Relaxed structures: Ge2SbAlTe5

In Ge2SbAlTe5, one Al atom in 4 was replaced by Zn, Cd or Sn. All runs used one cell of 36 atoms, in which the atoms and the lattice relaxed.

Ge2SbAlTe5 (P3m1), relaxed in rVV10:
{"group": "P3m1", "cell": {"a": 4.252, "c": 17.149}, "sites": [["Al", "1a", 0, 0, 0.6813], ["Ge", "1b", "1/3", "2/3", 0.1011], ["Ge", "1c", "2/3", "1/3", 0.8934], ["Sb", "1a", 0, 0, 0.3259], ["Te", "1a", 0, 0, 0.9907], ["Te", "1b", "1/3", "2/3", 0.427], ["Te", "1b", "1/3", "2/3", 0.7829], ["Te", "1c", "2/3", "1/3", 0.1973], ["Te", "1c", "2/3", "1/3", 0.6005]]}

Zn substituting for Al in Ge2SbAlTe5 (P3m1), 1 in 4, relaxed in rVV10:
{"group": "P3m1", "cell": {"a": 8.52, "c": 17.182}, "sites": [["Al", "3d", 0.0048, 0.5024, 0.3145], ["Ge", "1b", "1/3", "2/3", 0.1256], ["Ge", "1c", "2/3", "1/3", 0.9154], ["Ge", "3d", 0.1665, 0.3329, 0.8927], ["Ge", "3d", 0.3325, 0.1663, 0.1031], ["Sb", "1a", 0, 0, 0.6827], ["Sb", "3d", 0.5005, 0.0011, 0.6691], ["Te", "1a", 0, 0, 0.0078], ["Te", "1b", "1/3", "2/3", 0.398], ["Te", "1b", "1/3", "2/3", 0.7996], ["Te", "1c", "2/3", "1/3", 0.216], ["Te", "1c", "2/3", "1/3", 0.5684], ["Te", "3d", 0.1647, 0.3293, 0.572], ["Te", "3d", 0.1709, 0.3419, 0.2148], ["Te", "3d", 0.3347, 0.1673, 0.7996], ["Te", "3d", 0.3514, 0.1757, 0.3997], ["Te", "3d", 0.5003, 0.0006, 0.0059], ["Zn", "1a", 0, 0, 0.3722]]}

Cd substituting for Al in Ge2SbAlTe5 (P3m1), 1 in 4, relaxed in rVV10:
{"group": "P3m1", "cell": {"a": 8.562, "c": 17.017}, "sites": [["Al", "3d", 0.5004, 0.0007, 0.3196], ["Cd", "1a", 0, 0, 0.3319], ["Ge", "1b", "1/3", "2/3", 0.1194], ["Ge", "1c", "2/3", "1/3", 0.9079], ["Ge", "3d", 0.166, 0.332, 0.8953], ["Ge", "3d", 0.3349, 0.1675, 0.1051], ["Sb", "1a", 0, 0, 0.6774], ["Sb", "3d", 0.5001, 0.0002, 0.6713], ["Te", "1a", 0, 0, 0.0089], ["Te", "1b", "1/3", "2/3", 0.4006], ["Te", "1b", "1/3", "2/3", 0.8013], ["Te", "1c", "2/3", "1/3", 0.2153], ["Te", "1c", "2/3", "1/3", 0.57], ["Te", "3d", 0.1657, 0.3314, 0.5715], ["Te", "3d", 0.1723, 0.3446, 0.2152], ["Te", "3d", 0.3333, 0.1666, 0.8003], ["Te", "3d", 0.3531, 0.1765, 0.4032], ["Te", "3d", 0.5009, 0.0018, 0.0075]]}

Sn substituting for Al in Ge2SbAlTe5 (P3m1), 1 in 4, relaxed in rVV10 (doubtful):
{"group": "P3m1", "cell": {"a": 8.561, "c": 17.17}, "sites": [["Al", "3d", 0.5012, 0.0025, 0.3181], ["Ge", "1b", "1/3", "2/3", 0.1144], ["Ge", "1c", "2/3", "1/3", 0.9113], ["Ge", "3d", 0.1663, 0.3326, 0.8945], ["Ge", "3d", 0.3317, 0.1659, 0.104], ["Sb", "1a", 0, 0, 0.682], ["Sb", "3d", 0.5002, 0.0004, 0.6723], ["Sn", "1a", 0, 0, 0.3239], ["Te", "1a", 0, 0, 0.0091], ["Te", "1b", "1/3", "2/3", 0.3973], ["Te", "1b", "1/3", "2/3", 0.8015], ["Te", "1c", "2/3", "1/3", 0.2183], ["Te", "1c", "2/3", "1/3", 0.5714], ["Te", "3d", 0.1654, 0.3309, 0.5746], ["Te", "3d", 0.1743, 0.3486, 0.2131], ["Te", "3d", 0.3333, 0.1667, 0.8012], ["Te", "3d", 0.3546, 0.1773, 0.406], ["Te", "3d", 0.502, 0.0039, 0.0066]]}
